Relaxed structures: ZrP2O7

In ZrP2O7, one O atom in 28 (next to 2 P) was replaced by N, F or Cl. All runs used one cell of 40 atoms, in which the atoms and the lattice relaxed.

ZrP2O7 (Pa-3), relaxed in PBE (VASP):
{"group": "Pa-3", "cell": {"a": 8.524}, "sites": [["O", "4b", 0, 0, 0.5], ["O", "24d", 0.0575, 0.7238, 0.4224], ["P", "8c", 0.1073, 0.6073, 0.8927], ["Zr", "4a", 0, 0, 0]]}

N substituting for O (next to 2 P) in ZrP2O7 (Pa-3), 1 in 28, spin-polarized, relaxed in PBE (VASP):
{"group": "R-3", "cell": {"a": 12.054, "c": 14.798}, "sites": [["N", "3a", 0, 0, 0], ["O", "9e", 0, 0.5, 0], ["O", "18f", 0.0035, 0.8611, 0.4186], ["O", "18f", 0.0096, 0.6554, 0.4318], ["O", "18f", 0.0415, 0.4376, 0.3803], ["O", "18f", 0.0584, 0.9198, 0.8593], ["P", "6c", 0, 0, 0.1081], ["P", "18f", 0.0234, 0.7616, 0.369], ["Zr", "3b", 0, 0, 0.5], ["Zr", "9d", 0, 0.5, 0.5]]}

Cl substituting for O (next to 2 P) in ZrP2O7 (Pa-3), 1 in 28, spin-polarized, relaxed in PBE (VASP):
40
Lattice="8.5591 -0.0753 0.0665 -0.0753 8.559 -0.0603 0.0668 -0.0605 8.5218" pbc="T T T"
O 0.026 4.233 -0.007
Zr 4.253 4.289 0.014
Zr -0.042 8.545 -0.034
O 6.17 3.536 0.412
O 7.919 1.784 0.722
P 7.58 3.26 0.926
O 6.953 7.392 0.877
O 4.933 5.867 1.2
P 5.482 7.277 1.207
O 0.764 8.104 1.843
O 3.545 3.711 1.879
O 7.809 3.67 2.383
O 5.089 8.061 2.441
P 3.338 3.299 3.333
P 0.876 7.595 3.278
O 3.842 1.872 3.51
O 0.417 6.151 3.495
O 2.319 7.775 3.739
O 1.884 3.522 3.756
O 8.445 8.43 4.219
Zr 4.268 -0.021 4.278
O 4.215 4.214 4.315
Zr 8.525 4.151 4.293
O 6.601 4.866 4.75
O 6.164 0.582 4.925
O 4.723 6.61 4.864
O 8.071 2.226 5.017
P 5.164 5.18 5.171
P 7.644 0.777 5.269
O 3.136 0.761 5.829
O 0.699 4.7 6.143
O 7.917 0.284 6.689
O 4.961 4.885 6.658
P 3.121 1.168 7.301
O 3.686 2.565 7.547
P 0.971 5.138 7.585
O 0.556 6.593 7.792
O 1.762 0.973 7.972
O 2.416 4.963 8.044
Cl 4.573 8.181 8.201
